Relaxed structures: WTaO4

One point defect at a time was put into WTaO4: O vacancy (next to 2 Ta and 1 W); W vacancy; Ta vacancy. The perfect cell has 24 atoms. Its lattice was held, and the atoms relaxed.

A neutral O vacancy (next to 2 Ta and 1 W) in WTaO4 (P-421m), 24-atom cell, relaxed in r2SCAN:
23
Lattice="-4.9214 4.9214 0 -4.9214 -4.9214 0 4.9214 0 5.6748" pbc="T T T"
Ta -4.954 -2.493 0.648
O -3.513 -3.965 0.676
O -6.426 -1.053 0.676
O -1.457 -1.025 0.733
O -3.486 1.004 0.733
Ta -4.903 2.479 0.744
O -3.903 -1.443 2.081
O -5.977 1.405 2.121
O -1.069 1.392 2.112
O -3.879 3.503 2.15
W -7.378 0.005 2.252
W -2.449 0.012 2.269
O -1.354 -1.108 3.519
O -3.569 1.107 3.519
O 1.416 1.168 3.483
O -1.293 3.876 3.483
W -0.018 -2.479 3.633
W 0.134 2.595 3.737
Ta -2.454 0.006 4.852
Ta 2.439 -0.022 4.862
O -1.019 1.441 4.923
O -1.09 -3.55 4.963
O 1.053 -1.408 4.986

A neutral W vacancy in WTaO4 (P-421m), 24-atom cell, relaxed in r2SCAN:
23
Lattice="-4.9214 4.9214 0 -4.9214 -4.9214 0 4.9214 0 5.6748" pbc="T T T"
Ta -4.921 2.461 0.587
O -3.48 -3.902 0.742
O -6.363 -1.02 0.742
O -1.429 -1.031 0.741
O -3.492 1.031 0.741
Ta -4.921 -2.461 0.9
O -3.82 -1.359 2.013
O -1.102 1.359 2.013
W -7.382 0 2.089
W -2.461 0 2.213
O -6.013 1.369 2.197
O -3.83 3.552 2.197
W 0 -2.461 3.406
O -1.375 -1.086 3.511
O 1.568 0.892 3.54
O -3.547 1.086 3.511
O -1.568 4.029 3.54
Ta -2.461 0 4.814
O -0.973 -3.433 4.993
O 0.973 -1.488 4.993
Ta 2.461 0 4.957
O -3.835 -1.375 5.111
O -1.086 1.375 5.111

A neutral W vacancy in WTaO4 (P-421m), 24-atom cell, relaxed in PBE:
23
Lattice="-4.9625 4.9625 0 -4.9625 -4.9625 0 4.9625 0 5.7004" pbc="T T T"
Ta -4.963 2.481 0.578
O -3.511 -3.932 0.746
O -6.414 -1.03 0.746
O -1.437 -1.045 0.745
O -3.526 1.045 0.745
Ta -4.963 -2.481 0.901
O -3.85 -1.369 2.015
O -1.112 1.369 2.015
W -7.444 0 2.1
W -2.481 0 2.213
O -6.055 1.389 2.211
O -3.87 3.574 2.211
W 0 -2.481 3.438
O -1.39 -1.091 3.524
O -3.572 1.091 3.524
O 1.582 0.899 3.557
O -1.582 4.063 3.557
Ta -2.481 0 4.846
O -0.981 -3.463 5.013
O 0.981 -1.5 5.013
Ta 2.481 0 4.983
O -3.867 -1.386 5.135
O -1.095 1.386 5.135

A neutral Ta vacancy in WTaO4 (P-421m), 24-atom cell, relaxed in r2SCAN:
23
Lattice="-4.9214 4.9214 0 -4.9214 -4.9214 0 4.9214 0 5.6748" pbc="T T T"
O -1.426 -1.035 0.716
O -6.491 -0.891 0.725
O -8.273 0.891 0.725
O -3.496 1.035 0.716
Ta -4.921 2.461 0.691
O -3.832 -1.372 2.237
W -7.382 0 2.197
W -2.461 0 2.186
O -1.089 1.372 2.237
O -5.904 1.479 2.163
O -3.939 3.443 2.163
W 0 2.461 3.239
O -1.351 -1.11 3.495
O -3.57 1.11 3.495
O 1.355 1.106 3.57
O -1.355 3.816 3.57
W 0 -2.461 3.82
O -1.044 -3.505 4.866
O -3.954 -1.493 4.91
O 1.044 -1.416 4.866
Ta -2.461 0 4.928
Ta 2.461 0 4.871
O -0.968 1.493 4.91

A neutral Ta vacancy in WTaO4 (P-421m), 24-atom cell, relaxed in PBE:
23
Lattice="-4.9625 4.9625 0 -4.9625 -4.9625 0 4.9625 0 5.7004" pbc="T T T"
O -1.431 -1.05 0.727
O -6.549 -0.895 0.728
O -8.338 0.895 0.728
O -3.531 1.05 0.727
Ta -4.963 2.481 0.692
W -7.444 0 2.197
W -2.481 0 2.179
O -5.961 1.483 2.17
O -3.964 3.48 2.17
O -3.865 -1.383 2.259
O -1.098 1.383 2.259
W 0 2.481 3.273
O -1.371 -1.11 3.506
O -3.591 1.11 3.506
O 1.377 1.105 3.591
O -1.377 3.858 3.591
W 0 -2.481 3.813
O -1.056 -3.537 4.869
O -3.982 -1.5 4.938
O 1.056 -1.426 4.869
Ta -2.481 0 4.948
Ta 2.481 0 4.92
O -0.981 1.5 4.938
